Relaxed structures: Cs3BO3

In Cs3BO3, a fraction x of the O atoms was replaced by S. Every composition used one cell of 14 atoms with 6 of these sites, and the atoms and the lattice relaxed.

Cs3BO3 (P63/m), relaxed in r2SCAN+D3(BJ) (our DFT code):
{"group": "P6_3/m", "cell": {"a": 10.49, "c": 4.221}, "sites": [["B", "2c", "1/3", "2/3", 0.25], ["Cs", "6h", 0.1106, 0.6912, 0.75], ["O", "6h", 0.1937, 0.5427, 0.25]]}

Cs6B2SO5 (Pm), relaxed in PBEsol (our DFT code):
{"group": "Pm", "cell": {"a": 10.515, "b": 4.384, "c": 10.714, "beta": 113.83}, "sites": [["B", "1a", 0.6768, 0, 0.3325], ["B", "1b", 0.3234, 0.5, 0.6493], ["Cs", "1a", 0.0773, 0, 0.655], ["Cs", "1a", 0.3294, 0, 0.4367], ["Cs", "1a", 0.5648, 0, 0.8864], ["Cs", "1b", 0.4533, 0.5, 0.1557], ["Cs", "1b", 0.6826, 0.5, 0.5614], ["Cs", "1b", 0.8934, 0.5, 0.3107], ["O", "1a", 0.5564, 0, 0.3582], ["O", "1a", 0.6684, 0, 0.1996], ["O", "1a", 0.806, 0, 0.4433], ["O", "1b", 0.2003, 0.5, 0.5373], ["O", "1b", 0.4523, 0.5, 0.6475], ["S", "1b", 0.3156, 0.5, 0.8265]]}

Cs6B2SO5 (Pm), relaxed in r2SCAN+D3(BJ) (our DFT code):
{"group": "Pm", "cell": {"a": 10.401, "b": 4.409, "c": 10.585, "beta": 112.04}, "sites": [["B", "1a", 0.6812, 0, 0.3304], ["B", "1b", 0.3189, 0.5, 0.6506], ["Cs", "1a", 0.0687, 0, 0.6617], ["Cs", "1a", 0.3241, 0, 0.4322], ["Cs", "1a", 0.5653, 0, 0.8834], ["Cs", "1b", 0.4538, 0.5, 0.1607], ["Cs", "1b", 0.6869, 0.5, 0.5649], ["Cs", "1b", 0.9025, 0.5, 0.3042], ["O", "1a", 0.5617, 0, 0.3607], ["O", "1a", 0.6725, 0, 0.1965], ["O", "1a", 0.8095, 0, 0.4378], ["O", "1b", 0.1972, 0.5, 0.5412], ["O", "1b", 0.4473, 0.5, 0.6455], ["S", "1b", 0.3103, 0.5, 0.8302]]}

Cs3BS2O (Pm), relaxed in PBEsol (our DFT code):
{"group": "Pm", "cell": {"a": 12.202, "b": 4.709, "c": 12.415, "beta": 118.6}, "sites": [["B", "1a", 0.656, 0, 0.3029], ["B", "1b", 0.3304, 0.5, 0.6786], ["Cs", "1a", 0.1359, 0, 0.4857], ["Cs", "1a", 0.3561, 0, 0.9153], ["Cs", "1a", 0.5087, 0, 0.6349], ["Cs", "1b", 0.4446, 0.5, 0.2606], ["Cs", "1b", 0.693, 0.5, 0.1158], ["Cs", "1b", 0.8666, 0.5, 0.5513], ["O", "1a", 0.5584, 0, 0.1897], ["O", "1b", 0.3195, 0.5, 0.5667], ["S", "1a", 0.6311, 0, 0.4417], ["S", "1a", 0.8215, 0, 0.3329], ["S", "1b", 0.1899, 0.5, 0.7037], ["S", "1b", 0.4885, 0.5, 0.8203]]}

Cs3BS2O (Pm), relaxed in r2SCAN+D3(BJ) (our DFT code):
{"group": "Pm", "cell": {"a": 12.22, "b": 4.756, "c": 12.443, "beta": 118.14}, "sites": [["B", "1a", 0.6567, 0, 0.3018], ["B", "1b", 0.3302, 0.5, 0.6801], ["Cs", "1a", 0.1375, 0, 0.4834], ["Cs", "1a", 0.3539, 0, 0.919], ["Cs", "1a", 0.5098, 0, 0.6354], ["Cs", "1b", 0.4411, 0.5, 0.2535], ["Cs", "1b", 0.697, 0.5, 0.1147], ["Cs", "1b", 0.8656, 0.5, 0.5555], ["O", "1a", 0.562, 0, 0.1892], ["O", "1b", 0.3208, 0.5, 0.5696], ["S", "1a", 0.6272, 0, 0.4378], ["S", "1a", 0.8228, 0, 0.3345], ["S", "1b", 0.1887, 0.5, 0.7041], ["S", "1b", 0.4867, 0.5, 0.8215]]}

Cs3BS2O (Pm), relaxed in LDA (CP2K):
{"group": "Pm", "cell": {"a": 11.996, "b": 4.61, "c": 12.095, "beta": 118.15}, "sites": [["B", "1a", 0.6585, 0, 0.3034], ["B", "1b", 0.329, 0.5, 0.678], ["Cs", "1a", 0.1381, 0, 0.4787], ["Cs", "1a", 0.3491, 0, 0.9174], ["Cs", "1a", 0.5108, 0, 0.6378], ["Cs", "1b", 0.4424, 0.5, 0.257], ["Cs", "1b", 0.6981, 0.5, 0.1162], ["Cs", "1b", 0.8653, 0.5, 0.557], ["O", "1a", 0.5614, 0, 0.1872], ["O", "1b", 0.3211, 0.5, 0.5645], ["S", "1a", 0.6294, 0, 0.4426], ["S", "1a", 0.8264, 0, 0.3368], ["S", "1b", 0.1846, 0.5, 0.7], ["S", "1b", 0.4858, 0.5, 0.8235]]}

Cs6B2S5O (Pm), relaxed in PBEsol (our DFT code):
{"group": "Pm", "cell": {"a": 11.934, "b": 4.894, "c": 12.507, "beta": 117.41}, "sites": [["B", "1a", 0.6555, 0, 0.3424], ["B", "1b", 0.341, 0.5, 0.6733], ["Cs", "1a", 0.1249, 0, 0.4639], ["Cs", "1a", 0.339, 0, 0.8874], ["Cs", "1a", 0.562, 0, 0.6494], ["Cs", "1b", 0.449, 0.5, 0.3286], ["Cs", "1b", 0.6776, 0.5, 0.1246], ["Cs", "1b", 0.8533, 0.5, 0.5394], ["O", "1a", 0.6449, 0, 0.444], ["S", "1a", 0.515, 0, 0.1882], ["S", "1a", 0.8133, 0, 0.3426], ["S", "1b", 0.1901, 0.5, 0.6793], ["S", "1b", 0.3417, 0.5, 0.5266], ["S", "1b", 0.4927, 0.5, 0.8102]]}

Cs6B2S5O (Pm), relaxed in r2SCAN+D3(BJ) (our DFT code):
{"group": "Pm", "cell": {"a": 11.905, "b": 4.942, "c": 12.593, "beta": 116.9}, "sites": [["B", "1a", 0.6547, 0, 0.3408], ["B", "1b", 0.3414, 0.5, 0.6751], ["Cs", "1a", 0.1263, 0, 0.4614], ["Cs", "1a", 0.3332, 0, 0.889], ["Cs", "1a", 0.5688, 0, 0.6519], ["Cs", "1b", 0.4455, 0.5, 0.3263], ["Cs", "1b", 0.6824, 0.5, 0.1225], ["Cs", "1b", 0.8494, 0.5, 0.5408], ["O", "1a", 0.642, 0, 0.4402], ["S", "1a", 0.5163, 0, 0.1875], ["S", "1a", 0.8141, 0, 0.3433], ["S", "1b", 0.1886, 0.5, 0.6782], ["S", "1b", 0.3464, 0.5, 0.5311], ["S", "1b", 0.491, 0.5, 0.8118]]}

Cs3BS3 (P63/m), relaxed in PBEsol (our DFT code):
{"group": "P6_3/m", "cell": {"a": 12.687, "c": 4.963}, "sites": [["B", "2c", "1/3", "2/3", 0.25], ["Cs", "6h", 0.1205, 0.6664, 0.75], ["S", "6h", 0.1892, 0.5214, 0.25]]}

Cs3BS3 (P63/m), relaxed in r2SCAN+D3(BJ) (our DFT code):
{"group": "P6_3/m", "cell": {"a": 12.77, "c": 5.011}, "sites": [["B", "2c", "1/3", "2/3", 0.25], ["Cs", "6h", 0.1198, 0.6706, 0.75], ["S", "6h", 0.1885, 0.5238, 0.25]]}

Cs3BS3 (P63/m), relaxed in LDA (CP2K):
{"group": "P6_3/m", "cell": {"a": 12.455, "c": 4.853}, "sites": [["B", "2c", "1/3", "2/3", 0.25], ["Cs", "6h", 0.1215, 0.6735, 0.75], ["S", "6h", 0.1848, 0.5217, 0.25]]}
